Crystal record: Ag2CuClBr2 (P3m1)

The starting structure is that of AgBr (Fm-3m), with 1/3 of the Br replaced by Cl and 1/3 of the Ag replaced by Cu in one ordered arrangement.

We optimised the atoms and lattice with plane-wave PBE in VASP, keeping the symmetry. For comparison we relaxed it with the machine-learned potential PET-OMat-S.

Computing times, on virtual CPUs of a shared server
Method | k-points | One run
PBE (VASP) | 11×11×4 | 2.2 min on 1 CPU
PET-OMat-S | n/a | under 1 s on 1 CPU
One run is the wall time to compute the 6-atom cell from scratch, at fixed geometry with those k-points, plus any analysis of its bands, orbitals and charges, which differs between methods.

A machine-learned potential finds that this structure, once disturbed, distorts and gains at least 64 meV per atom. The formation energy's elemental references include the Br2 molecule.

data_Ag2CuClBr2
_symmetry_space_group_name_H-M 'P3m1'
_symmetry_Int_Tables_number 156
_cell_length_a 3.934
_cell_length_b 3.934
_cell_length_c 9.901
_cell_angle_alpha 90
_cell_angle_beta 90
_cell_angle_gamma 120
loop_
_atom_site_label
_atom_site_fract_x
_atom_site_fract_y
_atom_site_fract_z
Cl1 0 0 0.4794
Cu1 0.3333 0.6667 0.3391
Br1 0.3333 0.6667 0.8287
Br2 0.6667 0.3333 0.1957
Ag1 0 0 0.0086
Ag2 0.6667 0.3333 0.6485

Cu has 3 Br at 2.68 and 3 Cl at 2.66 Å.

At 0 K, PET-OMat-S finds it unstable, with imaginary vibration at the zone centre (down to 54i cm⁻¹).

Property | PBE | PET-OMat-S
Band gap (eV) | 0.05 | n/a
Formation energy (eV/atom) | −0.318 | −0.386
Volume per atom (Å³) | 22.11 | 22.00